Relaxed structures: Pb2Sn2MgS5

In Pb2Sn2MgS5, every S atom was replaced by Se or Te. Each began in the structure of Pb2Sn2MgS5, and the atoms and the lattice relaxed within its symmetry.

Pb2Sn2MgSe5 (R3m), held on the lattice of Pb2Sn2MgS5, relaxed in r2SCAN (VASP):
{"group": "R3m", "cell": {"a": 4.061, "c": 50.485}, "sites": [["Mg", "3a", 0, 0, 0.2006], ["Pb", "3a", 0, 0, 0.8034], ["Pb", "3a", 0, 0, 0.9985], ["Se", "3a", 0, 0, 0.1012], ["Se", "3a", 0, 0, 0.296], ["Se", "3a", 0, 0, 0.507], ["Se", "3a", 0, 0, 0.7012], ["Se", "3a", 0, 0, 0.8949], ["Sn", "3a", 0, 0, 0.401], ["Sn", "3a", 0, 0, 0.5962]]}

Pb2Sn2MgSe5 (R3m), held on the lattice of Pb2Sn2MgS5, relaxed in PBEsol (VASP):
{"group": "R3m", "cell": {"a": 4.024, "c": 49.854}, "sites": [["Mg", "3a", 0, 0, 0.2006], ["Pb", "3a", 0, 0, 0.8034], ["Pb", "3a", 0, 0, 0.9985], ["Se", "3a", 0, 0, 0.1011], ["Se", "3a", 0, 0, 0.296], ["Se", "3a", 0, 0, 0.507], ["Se", "3a", 0, 0, 0.7011], ["Se", "3a", 0, 0, 0.895], ["Sn", "3a", 0, 0, 0.401], ["Sn", "3a", 0, 0, 0.5962]]}
